Relaxed structures: Nb3Ir

In Nb3Ir, a fraction x of the Ir atoms was replaced by Al. Every composition used one cell of 8 atoms with 2 of these sites, and the atoms and the lattice relaxed.

Nb3Ir (Pm-3n), relaxed in PW91 (VASP):
{"group": "Pm-3n", "cell": {"a": 5.188}, "sites": [["Ir", "2a", 0, 0, 0], ["Nb", "6c", 0, 0.5, 0.25]]}

Nb6AlIr (Pm-3), relaxed in PW91 (VASP):
{"group": "Pm-3", "cell": {"a": 5.197}, "sites": [["Al", "1b", 0.5, 0.5, 0.5], ["Ir", "1a", 0, 0, 0], ["Nb", "6f", 0, 0.5, 0.2475]]}

Nb3Al (Pm-3n), relaxed in PW91 (VASP):
{"group": "Pm-3n", "cell": {"a": 5.216}, "sites": [["Al", "2a", 0, 0, 0], ["Nb", "6c", 0, 0.5, 0.25]]}
